Computed properties of WTiSn2Te8 (C2/m)

WTiSn2Te8 was derived from WTiSn2S8 (C2/m; itself made from SnS2 by substitution) by replacing S by Te.

We optimised the atoms and lattice with plane-wave r2SCAN in VASP, keeping the symmetry. We then ran the hybrid HSE06 (VASP) on the result. For comparison we relaxed it with PBEsol (GPAW) and the machine-learned potential PET-OMAD-S.

Computing times, on virtual CPUs of a shared Intel Xeon server
Method | k-points | One run
r2SCAN (VASP) | 6×6×6 | not given
r2SCAN (GPAW) | 6×6×6 | 13 min on 8 CPUs
PBEsol (GPAW) | 6×6×6 | 4.6 min on 8 CPUs
r2SCAN-L (VASP) | 6×6×6 | not given
HSE06 (VASP) | 6×6×6 | not given
PET-OMAD-S | n/a | under 1 s on 1 CPU
One run is the wall time to compute the 12-atom cell from scratch, at fixed geometry with those k-points, plus any analysis of its bands, orbitals and charges, which differs between methods. HSE06 (VASP) takes its exact exchange from every second k-point along each axis.

HSE06 tends to make a metal's bands too wide and its moments too large, so a GGA is often nearer to measurement. The density of states is a broadened average over interpolated bands, and can be 20% or more from the value at the Fermi level itself.

The crystal is monoclinic, C2/m (No. 12), with a = 14.045 Å, b = 8.580 Å, c = 7.511 Å, β = 121.7°. Its sites are Te 4i (0.2351, 0, 0.764), 8j (0.0003, 0.237, 0.752), 4i (0.2262, 0, 0.201); Ti 2c (0, 0, 1/2); Sn 4f (1/4, 1/4, 1/2); W 2a (0, 0, 0).

Property | Method and value
Formation energy (eV/atom) | r2SCAN gives −0.231, PBEsol gives −0.177, PET-OMAD-S gives −0.176
Volume per atom (Å³) | r2SCAN gives 32.08, PBEsol gives 30.22, PET-OMAD-S gives 30.36
Bulk modulus (GPa) | PET-OMAD-S gives 20
Density of states within 0.4 eV of E_F (states/eV per atom) | r2SCAN gives 0.59, HSE06 gives 0.45, PBEsol gives 0.58

It has no band gap in r2SCAN, and the states at the Fermi level are mainly Te p and W d. It has none in HSE06 either.

At 0 K, PET-OMAD-S finds a vibration that is very soft or unstable.